Relaxed structures: CaGe2O5

In CaGe2O5, one Ca atom in 4 was replaced by Er or Pt. All runs used one cell of 32 atoms, in which the atoms and the lattice relaxed.

Pt substituting for Ca in CaGe2O5 (P-1), 1 in 4, relaxed in r2SCAN:
32
Lattice="3.7353 5.229 -0.0826 3.0803 -2.9589 -6.3868 -3.9038 2.3588 -6.3815" pbc="T T T"
O 3.042 3.727 -11.267
O 1.319 1.825 -10.364
Ge 2.162 3.462 -9.665
O 3.787 2.602 -9.149
O -0.927 -0.076 -9.034
O -1.617 2.769 -8.78
Ge 4 1.212 -8.073
O 1.276 3.239 -8.054
Ge -1.381 1.249 -7.988
Ca 1.017 -0.78 -7.844
Ca -0.614 4.532 -7.747
O 2.429 0.944 -7.382
O 0.891 6.129 -7.175
O 5.272 1.349 -6.888
O -0.096 1.202 -6.776
Ge 1.49 2.278 -6.493
Ge -3.843 2.394 -6.385
O -2.177 3.23 -6.143
O 3.118 3.386 -6.126
O 0.447 3.656 -5.631
O 2.184 -1.418 -5.505
Ca 1.847 5.376 -4.993
O 1.678 1.306 -4.864
Ge 4.34 3.4 -4.85
Ge -1.09 3.378 -4.804
Pt 3.378 0.232 -4.705
O 4.363 1.865 -3.929
O -0.894 1.986 -3.764
O 3.799 4.685 -3.794
Ge 0.741 1.153 -3.138
O 1.46 2.845 -2.699
O -0.168 0.97 -1.56

Pt substituting for Ca in CaGe2O5 (P-1), 1 in 4, relaxed in PBEsol:
32
Lattice="3.7247 5.2246 -0.0909 3.0839 -2.9551 -6.3933 -3.9058 2.3761 -6.3963" pbc="T T T"
O 3.057 3.737 -11.291
O 1.276 1.842 -10.392
Ge 2.152 3.474 -9.687
O 3.787 2.608 -9.181
O -0.91 -0.058 -9.058
O -1.61 2.793 -8.803
Ge 3.996 1.22 -8.083
O 1.253 3.262 -8.069
Ge -1.384 1.266 -8.001
Ca 1.007 -0.773 -7.86
Ca -0.633 4.54 -7.744
O 2.408 0.941 -7.415
O 0.869 6.128 -7.197
O 5.255 1.349 -6.866
O -0.104 1.198 -6.771
Ge 1.487 2.286 -6.51
Ge -3.841 2.414 -6.4
O -2.159 3.244 -6.188
O 3.127 3.4 -6.169
O 0.453 3.678 -5.637
O 2.215 -1.389 -5.504
Ca 1.847 5.389 -5.017
O 1.684 1.3 -4.88
Ge 4.342 3.401 -4.87
Ge -1.096 3.389 -4.816
Pt 3.372 0.236 -4.714
O 4.345 1.854 -3.942
O -0.909 1.995 -3.761
O 3.771 4.682 -3.807
Ge 0.739 1.157 -3.144
O 1.48 2.846 -2.701
O -0.189 0.975 -1.566
